Crystal record: Rb2AuI (R3m)

The starting structure is a calculated one from the Alexandria database (agm005118060).

How was it computed?
The geometry is from HSE06 (VASP, 450 eV cutoff) under symmetry constraints. Single-point runs followed with PBEsol+D3(BJ)+SOC (GPAW). Values from r2SCAN (VASP) and the machine-learned potential PET-OMat-S follow a separate relaxation.

Computing times, on virtual CPUs of a shared Intel Xeon server
Method | k-points | One run
HSE06 (VASP) | 4×4×4 | not given
r2SCAN (VASP) | 7×7×7 | not given
PBEsol+D3(BJ)+SOC (GPAW) | 7×7×7 | 6.4 min on 2 CPUs
r2SCAN+D3(BJ) (GPAW) | 7×7×7 | 18 min on 2 CPUs
mTASK (VASP) | 7×7×7 | not given
sX-LDA (VASP) | 4×4×4 | not given
PET-OMat-S | n/a | under 1 s on 1 CPU
One run is the wall time to compute the 4-atom cell from scratch, at fixed geometry with those k-points, plus any analysis of its bands, orbitals and charges, which differs between methods. Semilocal runs correct the energies, forces and stresses of HSE06 (VASP) for a coarse k-mesh, and a single run's time leaves them out.

The formation energy's elemental references include the I2 molecule. The HSE06 k-mesh is coarse, which can put its gap about 0.05 eV off.

Where are the atoms?
The crystal is trigonal (R3m). Its primitive cell in POSCAR format:
Rb2AuI
1.0
-2.524 4.3717 0
2.524 4.3717 0
-2.524 -1.4572 -8.8066
Rb I Au
2 1 1
Direct
0.9996 0.0007 0.0011
0.8258 0.3484 0.5225
0.2456 0.5087 0.2631
0.4131 0.1738 0.7607

What does the calculation predict?
Property | Method and value
Band gap (eV) | HSE06 gives 3.32, r2SCAN gives 3.26, PBEsol+D3(BJ)+SOC gives 2.69
Formation energy (eV/atom) | HSE06 gives −0.931, r2SCAN gives −1.032, PET-OMat-S gives −0.924
Volume per atom (Å³) | HSE06 gives 48.59, r2SCAN gives 46.49, PET-OMat-S gives 48.98
Bulk modulus (GPa) | PET-OMat-S gives 9
Shear modulus (GPa) | PET-OMat-S gives 4
Debye temperature from elasticity (K) | PET-OMat-S gives 92

In HSE06 the gap is indirect; the conduction edge is mainly Au p and Rb s. mTASK in the program VASP disagrees on the band gap, giving 5.52 eV.

What is known of its stability?
At 0 K, PBEsol in the program VASP finds no imaginary vibration at the zone centre.